Relaxed structures: MgZrCo4

In MgZrCo4, one Mg atom in 4 was replaced by Al, In or Sn. All runs used one cell of 24 atoms, in which the atoms and the lattice relaxed.

Al substituting for Mg in MgZrCo4 (F-43m), 1 in 4, spin-polarized, relaxed in r2SCAN:
{"group": "P-43m", "cell": {"a": 6.851}, "sites": [["Al", "1a", 0, 0, 0], ["Co", "4e", 0.3752, 0.3752, 0.3752], ["Co", "12i", 0.1229, 0.1229, 0.3721], ["Mg", "3c", 0, 0.5, 0.5], ["Zr", "4e", 0.2485, 0.2485, 0.7515]]}

Al substituting for Mg in MgZrCo4 (F-43m), 1 in 4, spin-polarized, relaxed in PBEsol:
{"group": "P-43m", "cell": {"a": 6.727}, "sites": [["Al", "1a", 0, 0, 0], ["Co", "4e", 0.3742, 0.3742, 0.3742], ["Co", "12i", 0.124, 0.124, 0.3713], ["Mg", "3c", 0, 0.5, 0.5], ["Zr", "4e", 0.2494, 0.2494, 0.7506]]}

In substituting for Mg in MgZrCo4 (F-43m), 1 in 4, spin-polarized, relaxed in r2SCAN:
{"group": "P-43m", "cell": {"a": 6.887}, "sites": [["Co", "4e", 0.3749, 0.3749, 0.3749], ["Co", "12i", 0.1257, 0.1257, 0.3791], ["In", "1a", 0, 0, 0], ["Mg", "3c", 0, 0.5, 0.5], ["Zr", "4e", 0.2497, 0.2497, 0.7503]]}

In substituting for Mg in MgZrCo4 (F-43m), 1 in 4, spin-polarized, relaxed in PBEsol:
{"group": "P-43m", "cell": {"a": 6.761}, "sites": [["Co", "4e", 0.3746, 0.3746, 0.3746], ["Co", "12i", 0.1262, 0.1262, 0.3759], ["In", "1a", 0, 0, 0], ["Mg", "3c", 0, 0.5, 0.5], ["Zr", "4e", 0.2517, 0.2517, 0.7483]]}

Sn substituting for Mg in MgZrCo4 (F-43m), 1 in 4, spin-polarized, relaxed in r2SCAN:
{"group": "P-43m", "cell": {"a": 6.885}, "sites": [["Co", "4e", 0.3752, 0.3752, 0.3752], ["Co", "12i", 0.1258, 0.1258, 0.3794], ["Mg", "3c", 0, 0.5, 0.5], ["Sn", "1a", 0, 0, 0], ["Zr", "4e", 0.2513, 0.2513, 0.7487]]}

Sn substituting for Mg in MgZrCo4 (F-43m), 1 in 4, spin-polarized, relaxed in PBEsol:
{"group": "P-43m", "cell": {"a": 6.763}, "sites": [["Co", "4e", 0.3745, 0.3745, 0.3745], ["Co", "12i", 0.1261, 0.1261, 0.3756], ["Mg", "3c", 0, 0.5, 0.5], ["Sn", "1a", 0, 0, 0], ["Zr", "4e", 0.2525, 0.2525, 0.7475]]}
